Computed properties of Hf4CN3 (C2/m)

Hf4CN3 was modelled from Zr4CN3 (C2/m; itself made from ZrN by substitution) by replacing Zr by Hf.

We optimised the atoms and lattice with plane-wave r2SCAN in VASP, keeping the symmetry. For comparison we relaxed it with the machine-learned potential PET-OMAD-S.

Computing times, on virtual CPUs of a shared server
Method | k-points | One run
r2SCAN (VASP) | 13×13×7 | 4.5 min on 12 CPUs
SCAN (VASP) | 13×13×7 | 5.4 min on 8 CPUs
PET-OMAD-S | n/a | under 1 s on 1 CPU
One run is the wall time to compute the 8-atom cell from scratch, at fixed geometry with those k-points, plus any analysis of its bands, orbitals and charges, which differs between methods.

The density of states is a broadened average over interpolated bands, and can be 20% or more from the value at the Fermi level itself. The formation energy's elemental references include diamond-cubic C.

The crystal is monoclinic (C2/m). Its primitive cell in extended XYZ format, in Å:
8
Lattice="5.3291 -1.6062 0.0028 5.3291 1.6062 0.0028 -0.966 0 5.48" pbc="T T T"
C 4.846 0 2.743
N 0 0 0
N 7.766 0 1.356
N 1.927 0 4.13
Hf 0.949 0 2.065
Hf 5.797 0 4.778
Hf 8.743 0 3.42
Hf 3.896 0 0.707

Method | Formation energy (eV/atom) | Volume per atom (Å³) | Bulk modulus (GPa) | Density of states within 0.4 eV of E_F (states/eV per atom)
r2SCAN | −1.839 | 11.73 | n/a | 0.25
PET-OMAD-S | −1.761 | 11.58 | 257 | n/a

It has no band gap in r2SCAN, and the states at the Fermi level are mainly Hf d.

At 0 K, PET-OMAD-S finds no imaginary vibration in a supercell of 64 atoms.